Triclinic C8H7ClO2Ru from first principles

This crystal was modelled from C8H7BrO2Ru (P-1) by replacing Br by Cl.

How was it computed?
The geometry is from r2SCAN+D3(BJ) (our DFT code, 500 eV cutoff) under symmetry constraints. Single-point runs followed with G0W0@r2SCAN (VASP).

Computing times, on virtual CPUs of a shared AMD EPYC server
Method | k-points | One run
r2SCAN+D3(BJ) (our DFT code) | 3×3×2 | 78 s on 1 CPU
r2SCAN+D3(BJ) (VASP) | 3×3×2 | not given
r2SCAN+rVV10 (our DFT code) | 3×3×2 | 33 s on 1 CPU
HSE06+D3(BJ) (our DFT code) | 3×3×2 | 1.8 min on 2 CPUs
DD-RSH-CAM+SOC (our DFT code) | 2×2×1 | 4.8 min on 2 CPUs
G0W0@r2SCAN (VASP) | 2×2×2 | not given
One run is the wall time to compute the 38-atom cell from scratch, at fixed geometry with those k-points, plus any analysis of its bands, orbitals and charges, which differs between methods. One run of DD-RSH-CAM+SOC (our DFT code) leaves out the run for its permittivity. Semilocal runs correct the energies, forces and stresses of HSE06+D3(BJ) (our DFT code) for a coarse k-mesh, and a single run's time leaves them out.

The G0W0@r2SCAN gap is rough, as its basis and k-mesh aren't fully converged. The formation energy's elemental references include diamond-cubic C.

What does the calculation predict?
Band gap (eV): r2SCAN+D3(BJ) gives 2.95, G0W0@r2SCAN gives 5.10
Formation energy (eV/atom): r2SCAN+D3(BJ) gives −0.313
Volume per atom (Å³): r2SCAN+D3(BJ) gives 11.55

In r2SCAN+D3(BJ) the gap is nearly direct; the valence edge is mainly Ru d and Cl p. The machine-learned potential MACE-MPA-0+D3(BJ) has no result, as it relaxes the crystal to another structure.

What is known of its stability?
At 0 K, rVV10 in our DFT code finds no imaginary vibration at the zone centre.

Where are the atoms?
Triclinic, P-1 (No. 2), with a = 6.747 Å, b = 7.568 Å, c = 9.430 Å, α = 91.2°, β = 94.1°, γ = 113.8°
H 2i (0.171, 0.400, 0.418), 2i (0.114, 0.026, 0.415), 2i (0.151, 0.916, 0.152), 2i (0.237, 0.225, 0.987), 2i (0.102, 0.594, 0.142), 2i (0.291, 0.579, 0.024), 2i (0.382, 0.686, 0.199)
C 2i (0.217, 0.378, 0.185), 2i (0.180, 0.316, 0.327), 2i (0.148, 0.117, 0.326), 2i (0.170, 0.059, 0.186), 2i (0.214, 0.221, 0.099), 2i (0.251, 0.571, 0.134), 2i (0.636, 0.164, 0.177), 2i (0.610, 0.240, 0.448)
O 2i (0.708, 0.077, 0.112), 2i (0.683, 0.209, 0.553)
Cl 2i (0.247, 0.393, 0.725)
Ru 2i (0.485, 0.278, 0.275)